Relaxed structures: WTe2

Biaxial strain was applied to WTe2 in the (0001) plane. Positive strain is tensile. The atoms and the rest of the lattice relaxed, so that the only stress is the imposed one.

WTe2 (P-6m2), relaxed in r2SCAN+rVV10 (VASP):
{"group": "P-6m2", "cell": {"a": 3.549, "c": 28.969}, "sites": [["Te", "2g", 0, 0, 0.4379], ["Te", "2h", "1/3", "2/3", 0.0621], ["Te", "2i", "2/3", "1/3", 0.1905], ["Te", "2i", "2/3", "1/3", 0.3147], ["W", "1a", 0, 0, 0], ["W", "1d", "1/3", "2/3", 0.5], ["W", "2g", 0, 0, 0.2525]]}

WTe2 (P-6m2), -0.5% biaxial strain in the (0001) plane, relaxed in r2SCAN+rVV10 (VASP):
{"group": "P-6m2", "cell": {"a": 3.531, "c": 29.065}, "sites": [["Te", "2g", 0, 0, 0.4379], ["Te", "2h", "1/3", "2/3", 0.0621], ["Te", "2i", "2/3", "1/3", 0.1905], ["Te", "2i", "2/3", "1/3", 0.3148], ["W", "1a", 0, 0, 0], ["W", "1d", "1/3", "2/3", 0.5], ["W", "2g", 0, 0, 0.2526]]}

WTe2 (P-6m2), -0.5% biaxial strain in the (0001) plane, relaxed in rev-vdW-DF2 (VASP):
{"group": "P-6m2", "cell": {"a": 3.523, "c": 28.824}, "sites": [["Te", "2g", 0, 0, 0.4366], ["Te", "2h", "1/3", "2/3", 0.0634], ["Te", "2i", "2/3", "1/3", 0.1896], ["Te", "2i", "2/3", "1/3", 0.3164], ["W", "1a", 0, 0, 0], ["W", "1d", "1/3", "2/3", 0.5], ["W", "2g", 0, 0, 0.2529]]}

WTe2 (P-6m2), -1% biaxial strain in the (0001) plane, relaxed in r2SCAN+rVV10 (VASP):
{"group": "P-6m2", "cell": {"a": 3.513, "c": 29.172}, "sites": [["Te", "2g", 0, 0, 0.4379], ["Te", "2h", "1/3", "2/3", 0.0621], ["Te", "2i", "2/3", "1/3", 0.1906], ["Te", "2i", "2/3", "1/3", 0.3149], ["W", "1a", 0, 0, 0], ["W", "1d", "1/3", "2/3", 0.5], ["W", "2g", 0, 0, 0.2527]]}

WTe2 (P-6m2), -1% biaxial strain in the (0001) plane, relaxed in rev-vdW-DF2 (VASP):
{"group": "P-6m2", "cell": {"a": 3.506, "c": 28.931}, "sites": [["Te", "2g", 0, 0, 0.4366], ["Te", "2h", "1/3", "2/3", 0.0634], ["Te", "2i", "2/3", "1/3", 0.1897], ["Te", "2i", "2/3", "1/3", 0.3165], ["W", "1a", 0, 0, 0], ["W", "1d", "1/3", "2/3", 0.5], ["W", "2g", 0, 0, 0.253]]}

WTe2 (P-6m2), -1.5% biaxial strain in the (0001) plane, relaxed in r2SCAN+rVV10 (VASP):
{"group": "P-6m2", "cell": {"a": 3.496, "c": 29.275}, "sites": [["Te", "2g", 0, 0, 0.4378], ["Te", "2h", "1/3", "2/3", 0.0622], ["Te", "2i", "2/3", "1/3", 0.1906], ["Te", "2i", "2/3", "1/3", 0.3149], ["W", "1a", 0, 0, 0], ["W", "1d", "1/3", "2/3", 0.5], ["W", "2g", 0, 0, 0.2527]]}

WTe2 (P-6m2), -1.5% biaxial strain in the (0001) plane, relaxed in rev-vdW-DF2 (VASP):
{"group": "P-6m2", "cell": {"a": 3.488, "c": 29.03}, "sites": [["Te", "2g", 0, 0, 0.4366], ["Te", "2h", "1/3", "2/3", 0.0634], ["Te", "2i", "2/3", "1/3", 0.1897], ["Te", "2i", "2/3", "1/3", 0.3165], ["W", "1a", 0, 0, 0], ["W", "1d", "1/3", "2/3", 0.5], ["W", "2g", 0, 0, 0.253]]}

WTe2 (P-6m2), -1.5% biaxial strain in the (0001) plane, other dimensions held, relaxed in r2SCAN+rVV10 (VASP):
{"group": "P-6m2", "cell": {"a": 3.496, "c": 28.963}, "sites": [["Te", "2g", 0, 0, 0.4372], ["Te", "2h", "1/3", "2/3", 0.0628], ["Te", "2i", "2/3", "1/3", 0.1898], ["Te", "2i", "2/3", "1/3", 0.3154], ["W", "1a", 0, 0, 0], ["W", "1d", "1/3", "2/3", 0.5], ["W", "2g", 0, 0, 0.2526]]}

WTe2 (P-6m2), -1.5% biaxial strain in the (0001) plane, other dimensions held, relaxed in rev-vdW-DF2 (VASP):
{"group": "P-6m2", "cell": {"a": 3.488, "c": 28.713}, "sites": [["Te", "2g", 0, 0, 0.436], ["Te", "2h", "1/3", "2/3", 0.0641], ["Te", "2i", "2/3", "1/3", 0.1888], ["Te", "2i", "2/3", "1/3", 0.317], ["W", "1a", 0, 0, 0], ["W", "1d", "1/3", "2/3", 0.5], ["W", "2g", 0, 0, 0.2528]]}
